Relaxed structures: SrGaF5

In SrGaF5, a fraction x of the Sr atoms was replaced by Ba. Every composition used one cell of 14 atoms with 2 of these sites, and the atoms and the lattice relaxed.

SrGaF5 (C2/c), relaxed in PBEsol (GPAW):
{"group": "C2/c", "cell": {"a": 9.306, "b": 6.68, "c": 7.809, "beta": 114.9}, "sites": [["F", "4e", 0, 0.0649, 0.75], ["F", "8f", 0.0113, 0.2855, 0.4731], ["F", "8f", 0.2214, 0.0178, 0.1132], ["Ga", "4a", 0, 0, 0], ["Sr", "4e", 0, 0.4534, 0.75]]}

BaSrGa2F10 (C2), relaxed in PBEsol (GPAW):
{"group": "C2", "cell": {"a": 9.479, "b": 6.826, "c": 7.926, "beta": 114.7}, "sites": [["Ba", "2a", 0, 0.4523, 0], ["F", "2a", 0, 0.0527, 0], ["F", "2b", 0, 0.9367, 0.5], ["F", "4c", 0.0036, 0.2785, 0.7078], ["F", "4c", 0.0185, 0.72, 0.2388], ["F", "4c", 0.2096, 0.9868, 0.8603], ["F", "4c", 0.224, 0.0202, 0.3586], ["Ga", "4c", 0.0069, 0.0004, 0.2565], ["Sr", "2b", 0, 0.5463, 0.5]]}

BaSrGa2F10 (C2), relaxed in r2SCAN (VASP):
{"group": "C2", "cell": {"a": 9.425, "b": 6.812, "c": 7.905, "beta": 114.51}, "sites": [["Ba", "2a", 0, 0.4532, 0], ["F", "2a", 0, 0.0507, 0], ["F", "2b", 0, 0.9387, 0.5], ["F", "4c", 0.0056, 0.2753, 0.7083], ["F", "4c", 0.0207, 0.7234, 0.2391], ["F", "4c", 0.2068, 0.9841, 0.8572], ["F", "4c", 0.2211, 0.0222, 0.3573], ["Ga", "4c", 0.0069, 0.0005, 0.2569], ["Sr", "2b", 0, 0.5465, 0.5]]}

BaGaF5 (C2/c), relaxed in PBEsol (GPAW):
{"group": "C2/c", "cell": {"a": 9.668, "b": 7.021, "c": 7.988, "beta": 114.68}, "sites": [["Ba", "4e", 0, 0.4512, 0.75], ["F", "4e", 0, 0.0565, 0.75], ["F", "8f", 0.0133, 0.271, 0.4725], ["F", "8f", 0.2125, 0.0192, 0.1092], ["Ga", "4a", 0, 0, 0]]}

BaGaF5 (C2/c), relaxed in r2SCAN (VASP):
{"group": "C2/c", "cell": {"a": 9.624, "b": 7.013, "c": 7.955, "beta": 114.71}, "sites": [["Ba", "4e", 0, 0.4521, 0.75], ["F", "4e", 0, 0.0551, 0.75], ["F", "8f", 0.0164, 0.2674, 0.4735], ["F", "8f", 0.2098, 0.0229, 0.1084], ["Ga", "4a", 0, 0, 0]]}
